Relaxed structures: ScCl3

Sheets with different numbers of (0001) layers were taken from layered ScCl3, stacked as in the bulk. Each sheet stands free in vacuum, and its atoms and in-plane lattice relaxed.

A sheet of ScCl3 (R-3), 1 layer, relaxed in r2SCAN+D3(BJ) (VASP):
8
Lattice="6.3652 0 0 -3.1826 5.5124 0 0 0 15.8332" pbc="T T F"
Cl 2.279 0 6.496
Cl -1.14 1.974 6.496
Cl 2.043 3.539 6.496
Sc 3.183 1.837 7.917
Sc 0 3.675 7.917
Cl 4.086 0 9.337
Cl 1.14 1.974 9.337
Cl -2.043 3.539 9.337

A sheet of ScCl3 (R-3), 2 layers, relaxed in r2SCAN+D3(BJ) (VASP):
16
Lattice="6.357 0 0 -3.1785 5.5053 0 0 0 21.7101" pbc="T T F"
Cl -1.137 1.971 6.483
Cl 2.04 3.535 6.483
Cl -0.903 5.505 6.483
Sc 3.178 1.835 7.904
Sc 0 3.67 7.905
Cl 4.093 0.002 9.319
Cl 1.134 1.96 9.319
Cl 4.309 3.544 9.319
Cl -0.914 1.834 12.391
Cl 2.048 3.797 12.391
Cl -1.134 5.38 12.391
Sc 0 0 13.806
Sc 0 3.67 13.805
Cl 0.903 1.836 15.227
Cl -2.04 3.805 15.227
Cl 1.137 5.37 15.227

A sheet of ScCl3 (R-3), 3 layers, relaxed in r2SCAN+D3(BJ) (VASP):
24
Lattice="6.3532 0 0 -3.1766 5.502 0 0 0 27.5869" pbc="T T F"
Cl -1.135 1.968 6.473
Cl 2.04 3.535 6.473
Cl -0.905 5.501 6.473
Sc 3.177 1.834 7.894
Sc 0 3.668 7.896
Cl 4.091 0.002 9.31
Cl 1.132 1.958 9.31
Cl 4.306 3.542 9.31
Cl -0.914 1.832 12.378
Cl 2.047 3.795 12.378
Cl -1.133 5.378 12.378
Sc 0 0 13.795
Sc 0 3.668 13.791
Cl 0.914 1.836 15.209
Cl -2.043 3.792 15.209
Cl 1.129 5.375 15.209
Cl 2.047 0.126 18.277
Cl 5.221 1.71 18.277
Cl 2.262 3.666 18.277
Sc 0 0 19.691
Sc 3.177 1.834 19.693
Cl 4.313 0.133 21.114
Cl 1.135 1.7 21.114
Cl 4.081 3.669 21.114

A sheet of ScCl3 (R-3), 3 layers, relaxed in PBE+D3(BJ) (VASP):
24
Lattice="6.3476 0 0 -3.1738 5.4972 0 0 0 27.5869" pbc="T T F"
Cl -1.132 1.963 6.461
Cl 2.04 3.535 6.461
Cl -0.908 5.496 6.461
Sc 3.174 1.832 7.887
Sc 0 3.665 7.889
Cl 4.09 0.002 9.307
Cl 1.13 1.954 9.307
Cl 4.301 3.541 9.307
Cl -0.916 1.83 12.375
Cl 2.047 3.789 12.375
Cl -1.131 5.376 12.375
Sc 0 0 13.796
Sc 0 3.665 13.791
Cl 0.916 1.835 15.212
Cl -2.043 3.786 15.212
Cl 1.127 5.373 15.212
Cl 2.046 0.123 18.28
Cl 5.218 1.71 18.28
Cl 2.258 3.663 18.28
Sc 0 0 19.698
Sc 3.174 1.832 19.7
Cl 4.308 0.13 21.126
Cl 1.132 1.702 21.126
Cl 4.081 3.666 21.126
